Relaxed structures: GdInO3

In GdInO3, one Gd atom in 6 (site 2 of 2) was replaced by Y, Ba or Hf. All runs used one cell of 30 atoms, in which the atoms and the lattice relaxed.

Y substituting for Gd (site 2 of 2) in GdInO3 (P63cm), 1 in 6, spin-polarized, relaxed in PBEsol:
30
Lattice="6.3235 0 0 -3.1617 5.4763 0 0 0 12.2818" pbc="T T T"
Gd 3.162 1.825 0.422
Y 0 3.651 0.433
O -0.958 1.698 1.203
O 2.17 3.797 1.203
O -1.212 5.457 1.203
O 3.162 1.825 2.958
O 0 3.651 2.954
In -1.054 1.829 3.302
In 2.104 3.649 3.302
In -1.05 5.474 3.302
O 0 0 3.673
O -1.142 1.98 5.382
O 2.018 3.497 5.382
O -0.876 5.476 5.382
Gd 0 0 6.121
Gd 3.162 1.825 6.573
Gd 0 3.651 6.572
O 4.389 0.003 7.356
O 0.97 1.674 7.356
O 4.126 3.799 7.356
O 3.162 1.825 9.127
O 0 3.651 9.101
In 1.052 1.829 9.457
In -2.103 3.65 9.457
In 1.051 5.473 9.457
O 0 0 9.835
O 1.128 2 11.535
O -1.994 3.499 11.535
O 0.865 5.453 11.535
Gd 0 0 12.272

Y substituting for Gd (site 2 of 2) in GdInO3 (P63cm), 1 in 6, spin-polarized, relaxed in r2SCAN:
30
Lattice="6.3459 0 0 -3.1729 5.4957 0 0 0 12.3346" pbc="T T T"
Gd 3.173 1.832 0.422
Y 0 3.664 0.428
O -0.961 1.707 1.217
O 2.175 3.81 1.217
O -1.214 5.474 1.217
O 3.173 1.832 2.99
O 0 3.664 2.993
In -1.057 1.836 3.314
In 2.111 3.662 3.314
In -1.054 5.493 3.314
O 0 0 3.669
O 2.292 0 5.393
O -1.146 1.985 5.393
O 2.027 3.511 5.393
Gd 0 0 6.143
Gd 3.173 1.832 6.598
Gd 0 3.664 6.597
O 4.403 0.003 7.398
O 0.974 1.681 7.398
O 4.141 3.812 7.398
O 3.173 1.832 9.189
O 0 3.664 9.16
In 1.056 1.836 9.496
In -2.111 3.664 9.496
In 1.055 5.492 9.496
O 0 0 9.861
O 1.131 2.006 11.573
O -2.001 3.513 11.573
O 0.87 5.472 11.573
Gd 0 0 12.321

Ba substituting for Gd (site 2 of 2) in GdInO3 (P63cm), 1 in 6, spin-polarized, relaxed in PBEsol:
30
Lattice="6.4057 0 0 -3.2028 5.5475 0 0 0 12.348" pbc="T T T"
Ba 0 3.698 0.324
Gd 3.203 1.849 0.449
O 1.865 0.184 1.3
O 5.314 1.524 1.3
O 2.429 3.84 1.3
O 3.203 1.849 3.165
O 0 3.698 3.183
In 2.121 0.007 3.359
In 5.339 1.833 3.359
In 2.148 3.708 3.359
O 0 0 3.796
O 2.282 0.01 5.454
O 5.257 1.971 5.454
O 2.07 3.567 5.454
Gd 0 0 6.198
Gd 0 3.698 6.538
Gd 3.203 1.849 6.553
O 0.969 1.747 7.348
O -2.174 3.835 7.348
O 1.205 5.513 7.348
O 3.203 1.849 9.01
O 0 3.698 9.268
In 4.276 0.029 9.445
In 1.09 1.83 9.445
In 4.242 3.688 9.445
O 0 0 9.714
O 4.239 0.245 11.501
O 1.295 1.754 11.501
O 4.074 3.549 11.501
Gd 0 0 12.323

Ba substituting for Gd (site 2 of 2) in GdInO3 (P63cm), 1 in 6, spin-polarized, relaxed in r2SCAN:
30
Lattice="6.4331 0 0 -3.2166 5.5713 0 0 0 12.4109" pbc="T T T"
Ba 0 3.714 0.3
Gd 3.217 1.857 0.449
O 1.879 0.183 1.322
O 5.336 1.536 1.322
O 2.435 3.853 1.322
O 3.217 1.857 3.208
O 0 3.714 3.22
In 2.13 0.008 3.377
In 5.361 1.84 3.377
In 2.159 3.723 3.377
O 0 0 3.799
O 2.287 0.014 5.468
O 5.278 1.974 5.468
O 2.085 3.584 5.468
Gd 0 0 6.229
Gd 3.217 1.857 6.588
Gd 0 3.714 6.55
O 0.97 1.764 7.397
O -2.174 3.85 7.397
O 1.204 5.529 7.397
O 3.217 1.857 9.07
O 0 3.714 9.374
In 4.296 0.03 9.488
In 1.095 1.836 9.488
In 4.26 3.705 9.488
O 0 0 9.731
O 4.268 0.257 11.542
O 1.305 1.746 11.542
O 4.076 3.568 11.542
Gd 0 0 12.389

Hf substituting for Gd (site 2 of 2) in GdInO3 (P63cm), 1 in 6, spin-polarized, relaxed in PBEsol:
30
Lattice="6.2725 0 0 -3.1362 5.4321 0 0 0 12.3648" pbc="T T T"
Gd 0 0 0.006
Gd 3.136 1.811 0.389
Hf 0 3.621 0.475
O -0.905 1.778 1.147
O 2.048 3.759 1.147
O -1.144 5.326 1.147
O 0 3.621 2.815
O 3.136 1.811 2.86
In -1.053 1.826 3.319
In 2.081 3.607 3.319
In -1.028 5.431 3.319
O 0 0 3.626
O -1.132 1.983 5.408
O 1.985 3.46 5.408
O -0.853 5.421 5.408
Gd 0 0 6.142
Gd 3.136 1.811 6.629
Gd 0 3.621 6.643
O 4.366 0.027 7.417
O 0.976 1.637 7.417
O 4.066 3.768 7.417
O 0 3.621 9.138
O 3.136 1.811 9.358
In 1.026 1.822 9.543
In -2.072 3.632 9.543
In 1.045 5.41 9.543
O 0 0 10.004
O 1.031 2.109 11.679
O -1.826 3.485 11.679
O 0.795 5.271 11.679

Hf substituting for Gd (site 2 of 2) in GdInO3 (P63cm), 1 in 6, spin-polarized, relaxed in r2SCAN:
30
Lattice="6.296 0 0 -3.148 5.4525 0 0 0 12.4062" pbc="T T T"
Gd 0 0 0.002
Gd 3.148 1.817 0.382
Hf 0 3.635 0.473
O -0.907 1.792 1.154
O 2.05 3.77 1.154
O -1.142 5.342 1.154
O 0 3.635 2.844
O 3.148 1.817 2.887
In -1.055 1.833 3.322
In 2.088 3.622 3.322
In -1.033 5.45 3.322
O 0 0 3.616
O -1.132 1.989 5.414
O 1.991 3.478 5.414
O -0.859 5.438 5.414
Gd 0 0 6.16
Gd 3.148 1.817 6.636
Gd 0 3.635 6.667
O 4.379 0.033 7.455
O 0.987 1.643 7.455
O 4.078 3.776 7.455
O 0 3.635 9.184
O 3.148 1.817 9.441
In 1.031 1.83 9.576
In -2.078 3.645 9.576
In 1.048 5.43 9.576
O 0 0 10.023
O 1.027 2.119 11.711
O -1.826 3.504 11.711
O 0.799 5.282 11.711
